Relaxed structures: WMoSe4

Superlattices of WMoSe4 and WMoS4 were built with (0001) interfaces. Each has n planes of Se and then n of S, and n was varied. Each stands free: its atoms and lattice relaxed, so the two kinds of layer share one in-plane lattice. The two pure crystals are given unstrained, in the same structure.

WMoSe4 (P-6m2), relaxed in rVV10 (our DFT code):
{"group": "P-6m2", "cell": {"a": 3.354, "c": 13.155}, "sites": [["Mo", "1a", 0, 0, 0], ["Se", "2g", 0, 0, 0.3711], ["Se", "2h", "1/3", "2/3", 0.1283], ["W", "1d", "1/3", "2/3", 0.5]]}

WMoSe4 (P-6m2), relaxed in LDA (Quantum ESPRESSO):
{"group": "P-6m2", "cell": {"a": 3.249, "c": 12.767}, "sites": [["Mo", "1a", 0, 0, 0], ["Se", "2g", 0, 0, 0.3695], ["Se", "2h", "1/3", "2/3", 0.1299], ["W", "1d", "1/3", "2/3", 0.5]]}

WMoSe4 (P-6m2), relaxed in rev-vdW-DF2 (CP2K):
{"group": "P-6m2", "cell": {"a": 3.32, "c": 13.217}, "sites": [["Mo", "1a", 0, 0, 0], ["Se", "2g", 0, 0, 0.3724], ["Se", "2h", "1/3", "2/3", 0.1276], ["W", "1d", "1/3", "2/3", 0.5]]}

WMoSe2S2 (P-6m2), 2 + 2 superlattice, relaxed in rVV10 (our DFT code):
{"group": "P-6m2", "cell": {"a": 3.279, "c": 12.826}, "sites": [["Mo", "1a", 0, 0, 0], ["S", "2g", 0, 0, 0.3781], ["Se", "2i", "2/3", "1/3", 0.1336], ["W", "1f", "2/3", "1/3", 0.5]]}

WMoSe2S2 (P-6m2), 2 + 2 superlattice, relaxed in LDA (Quantum ESPRESSO):
{"group": "P-6m2", "cell": {"a": 3.183, "c": 12.465}, "sites": [["Mo", "1a", 0, 0, 0], ["S", "2g", 0, 0, 0.3764], ["Se", "2i", "2/3", "1/3", 0.135], ["W", "1f", "2/3", "1/3", 0.5]]}

WMoSe2S2 (P-6m2), 2 + 2 superlattice, relaxed in r2SCAN+rVV10 (our DFT code):
{"group": "P-6m2", "cell": {"a": 3.232, "c": 12.815}, "sites": [["Mo", "1a", 0, 0, 0], ["S", "2g", 0, 0, 0.3797], ["Se", "2i", "2/3", "1/3", 0.1313], ["W", "1f", "2/3", "1/3", 0.5]]}

WMoSe2S2 (P-6m2), 2 + 2 superlattice, relaxed in rev-vdW-DF2 (CP2K):
{"group": "P-6m2", "cell": {"a": 3.243, "c": 12.842}, "sites": [["Mo", "1a", 0, 0, 0], ["S", "2g", 0, 0, 0.3789], ["Se", "2i", "2/3", "1/3", 0.1335], ["W", "1f", "2/3", "1/3", 0.5]]}

WMoSe2S2 (P3m1), 4 + 4 superlattice, relaxed in rVV10 (our DFT code):
{"group": "P3m1", "cell": {"a": 3.281, "c": 25.632}, "sites": [["Mo", "1a", 0, 0, 0.0046], ["Mo", "1a", 0, 0, 0.4955], ["S", "1a", 0, 0, 0.1938], ["S", "1a", 0, 0, 0.3157], ["S", "1c", "2/3", "1/3", 0.4348], ["S", "1c", "2/3", "1/3", 0.5562], ["Se", "1a", 0, 0, 0.6779], ["Se", "1a", 0, 0, 0.8123], ["Se", "1c", "2/3", "1/3", 0.0715], ["Se", "1c", "2/3", "1/3", 0.9378], ["W", "1c", "2/3", "1/3", 0.2548], ["W", "1c", "2/3", "1/3", 0.7451]]}

WMoSe2S2 (P3m1), 4 + 4 superlattice, relaxed in r2SCAN+rVV10 (our DFT code):
{"group": "P3m1", "cell": {"a": 3.234, "c": 25.611}, "sites": [["Mo", "1a", 0, 0, 0.0043], ["Mo", "1a", 0, 0, 0.4958], ["S", "1a", 0, 0, 0.1942], ["S", "1a", 0, 0, 0.3146], ["S", "1c", "2/3", "1/3", 0.4358], ["S", "1c", "2/3", "1/3", 0.5558], ["Se", "1a", 0, 0, 0.6796], ["Se", "1a", 0, 0, 0.8115], ["Se", "1c", "2/3", "1/3", 0.07], ["Se", "1c", "2/3", "1/3", 0.9386], ["W", "1c", "2/3", "1/3", 0.2544], ["W", "1c", "2/3", "1/3", 0.7455]]}

WMoS4 (P-6m2), relaxed in rVV10 (our DFT code):
{"group": "P-6m2", "cell": {"a": 3.214, "c": 12.449}, "sites": [["Mo", "1a", 0, 0, 0], ["S", "2g", 0, 0, 0.3727], ["S", "2h", "1/3", "2/3", 0.1267], ["W", "1d", "1/3", "2/3", 0.5]]}
